Relaxed structures: InGaSeTe

Sheets with different numbers of (0001) layers were taken from layered InGaSeTe, stacked as in the bulk. Indices refer to the conventional cell of the ordered crystal (R3m). Each sheet stands free in vacuum, and its atoms and in-plane lattice relaxed.

A sheet of InGaSeTe (R3m), 1 layer, relaxed in r2SCAN+D3(BJ):
4
Lattice="4.0448 0 0 -2.0224 3.5029 0 0 0 18.183" pbc="T T F"
Te 2.022 1.168 6.519
Ga 0 0 7.794
In 0 0 10.406
Se 2.022 1.168 11.656

A sheet of InGaSeTe (R3m), 2 layers, relaxed in r2SCAN+D3(BJ):
8
Lattice="4.0467 0 0 -2.0233 3.5045 0 0 0 26.4692" pbc="T T F"
Te 2.023 1.168 6.429
Ga 0 0 7.702
In 0 0 10.314
Se 2.023 1.168 11.56
Te 0 2.336 14.901
Ga 2.023 1.168 16.173
In 2.023 1.168 18.785
Se 0 2.336 20.032

A sheet of InGaSeTe (R3m), 3 layers, relaxed in r2SCAN+D3(BJ):
12
Lattice="4.0474 0 0 -2.0237 3.5051 0 0 0 34.7554" pbc="T T F"
Te 2.024 1.168 6.342
Ga 0 0 7.616
In 0 0 10.227
Se 2.024 1.168 11.473
Te 0 2.337 14.811
Ga 2.024 1.168 16.082
In 2.024 1.168 18.692
Se 0 2.337 19.937
Te 0 0 23.274
Ga 0 2.337 24.546
In 0 2.337 27.157
Se 0 0 28.404
